Relaxed structures: LiLa2FeO6

One point defect at a time was put into LiLa2FeO6: Fe vacancy; La vacancy; Li interstitial. The perfect cell has 40 atoms. Its lattice was held, and the atoms relaxed.

A neutral Fe vacancy in LiLa2FeO6 (R-3), 40-atom cell, spin-polarized, not the ground state, relaxed in r2SCAN:
{"group": "R-3", "cell": {"a": 10.893, "c": 13.092}, "sites": [["Fe", "9d", 0, 0.5, 0.5], ["La", "6c", 0, 0, 0.2523], ["La", "18f", 0.0067, 0.501, 0.2492], ["Li", "3a", 0, 0, 0], ["Li", "9e", 0, 0.5, 0], ["O", "18f", 0.0037, 0.2302, 0.7573], ["O", "18f", 0.0132, 0.7364, 0.7472], ["O", "18f", 0.0592, 0.8824, 0.9125], ["O", "18f", 0.0652, 0.1627, 0.419]]}

A neutral Fe vacancy in LiLa2FeO6 (R-3), 40-atom cell, spin-polarized, not the ground state, relaxed in PBEsol:
{"group": "R-3", "cell": {"a": 10.826, "c": 12.959}, "sites": [["Fe", "9d", 0, 0.5, 0.5], ["La", "6c", 0, 0, 0.2535], ["La", "18f", 0.0095, 0.5034, 0.2486], ["Li", "3a", 0, 0, 0], ["Li", "9e", 0, 0.5, 0], ["O", "18f", 0.0031, 0.2283, 0.7571], ["O", "18f", 0.0132, 0.7348, 0.7462], ["O", "18f", 0.0567, 0.8801, 0.9126], ["O", "18f", 0.066, 0.1635, 0.4195]]}

A neutral La vacancy in LiLa2FeO6 (R-3), 40-atom cell, spin-polarized, not the ground state, relaxed in r2SCAN:
{"group": "R3", "cell": {"a": 10.893, "c": 13.092}, "sites": [["Fe", "3a", 0, 0, 0.4975], ["Fe", "9b", 0.1619, 0.3349, 0.8298], ["La", "3a", 0, 0, 0.7476], ["La", "9b", 0.0045, 0.5009, 0.2483], ["La", "9b", 0.1694, 0.3388, 0.0825], ["Li", "3a", 0, 0, 0.0137], ["Li", "9b", 0.0089, 0.5029, 0.9982], ["O", "9b", 0.0048, 0.2269, 0.7544], ["O", "9b", 0.009, 0.7317, 0.7529], ["O", "9b", 0.0614, 0.1631, 0.4277], ["O", "9b", 0.0615, 0.3865, 0.912], ["O", "9b", 0.0645, 0.8834, 0.9157], ["O", "9b", 0.1056, 0.6781, 0.9118], ["O", "9b", 0.1585, 0.1003, 0.5834], ["O", "9b", 0.1853, 0.0667, 0.0804]]}

A neutral La vacancy in LiLa2FeO6 (R-3), 40-atom cell, spin-polarized, not the ground state, relaxed in PBEsol:
{"group": "R3", "cell": {"a": 10.826, "c": 12.959}, "sites": [["Fe", "3a", 0, 0, 0.4983], ["Fe", "9b", 0.167, 0.3361, 0.8333], ["La", "3a", 0, 0, 0.7513], ["La", "9b", 0.0004, 0.5025, 0.2494], ["La", "9b", 0.1675, 0.3357, 0.0828], ["Li", "3a", 0, 0, 0.0108], ["Li", "9b", 0.0093, 0.5039, 0.9977], ["O", "9b", 0.0041, 0.2274, 0.7544], ["O", "9b", 0.0081, 0.7325, 0.7506], ["O", "9b", 0.061, 0.1635, 0.4277], ["O", "9b", 0.0618, 0.3851, 0.9143], ["O", "9b", 0.0649, 0.8925, 0.913], ["O", "9b", 0.0986, 0.6771, 0.9116], ["O", "9b", 0.159, 0.0997, 0.5829], ["O", "9b", 0.1858, 0.0664, 0.0787]]}

A neutral Li interstitial in LiLa2FeO6 (R-3), 40-atom cell, spin-polarized, not the ground state, relaxed in r2SCAN:
41
Lattice="0 6.2889 4.364 -5.4463 -3.1444 4.364 5.4463 -3.1444 4.364" pbc="T T T"
Li 0.035 -0.031 0.061
Fe -2.641 -1.573 2.245
Fe 0.003 3.122 2.222
La -0.093 -0.091 3.228
O 2.382 -0.157 3.251
O -2.734 -0.177 3.435
O -1.047 2.136 3.358
Li 2.269 1.418 4.223
Li 0.043 -3.151 4.382
Li -2.715 1.557 4.412
O 0.136 -1.374 5.321
La 2.675 -1.709 5.414
La -0.073 3.162 5.446
O 3.989 -3.803 5.539
La -2.642 -1.597 5.528
O 1.087 1.038 5.547
O 1.379 5.149 5.474
O -1.498 -3.769 5.574
O -5.127 -1.497 5.551
O 3.878 0.313 5.619
O 1.37 -3.925 5.671
O -1.475 0.664 5.739
Fe 0.014 -0.035 6.568
Fe 2.763 4.67 6.58
O 1.48 -0.729 7.417
O -1.14 -1.147 7.525
O -3.946 -0.424 7.547
O -1.243 3.931 7.517
La 2.705 1.481 7.605
O 5.155 1.481 7.599
O 1.607 3.651 7.57
O -1.271 -5.221 7.671
La 0.147 -3.194 7.714
O -3.853 3.775 7.692
O -0.087 1.295 7.839
La -2.586 1.6 7.762
Li -1.369 -1.313 9.232
O 0.943 -2.094 9.775
O 2.82 0.153 9.771
O -2.305 0.034 9.879
La 0.291 0.253 10.073

A neutral Li interstitial in LiLa2FeO6 (R-3), 40-atom cell, spin-polarized, not the ground state, relaxed in PBEsol:
41
Lattice="0 6.2506 4.3196 -5.4132 -3.1253 4.3196 5.4132 -3.1253 4.3196" pbc="T T T"
Li 0.037 -0.031 0.062
Fe -2.606 -1.557 2.232
Fe -0.02 3.103 2.204
O 2.359 -0.148 3.208
La -0.063 -0.049 3.233
O -2.724 -0.168 3.407
O -1.04 2.117 3.358
Li 2.338 1.463 4.209
Li 0.045 -3.131 4.326
Li -2.721 1.556 4.369
La 2.637 -1.703 5.34
O 0.136 -1.388 5.258
La -0.062 3.16 5.379
O 1.39 5.115 5.375
O -1.449 -3.762 5.519
O 3.985 -3.775 5.52
La -2.618 -1.608 5.494
O -5.087 -1.49 5.492
O 1.056 1.041 5.457
O 1.396 -3.903 5.598
O 3.792 0.274 5.584
O -1.5 0.636 5.672
Fe 0 -0.042 6.497
Fe 2.75 4.628 6.504
O 1.476 -0.718 7.336
O -1.148 -1.162 7.456
O -3.914 -0.398 7.459
La 2.666 1.463 7.493
O 5.09 1.482 7.532
O 1.57 3.62 7.469
O -1.251 3.925 7.459
O -1.267 -5.199 7.616
La 0.139 -3.19 7.626
O -3.831 3.768 7.6
La -2.56 1.576 7.685
O -0.099 1.305 7.754
Li -1.209 -1.376 9.191
O 0.838 -2.035 9.632
O 2.799 0.156 9.681
O -2.259 -0.005 9.768
La 0.261 0.293 9.967
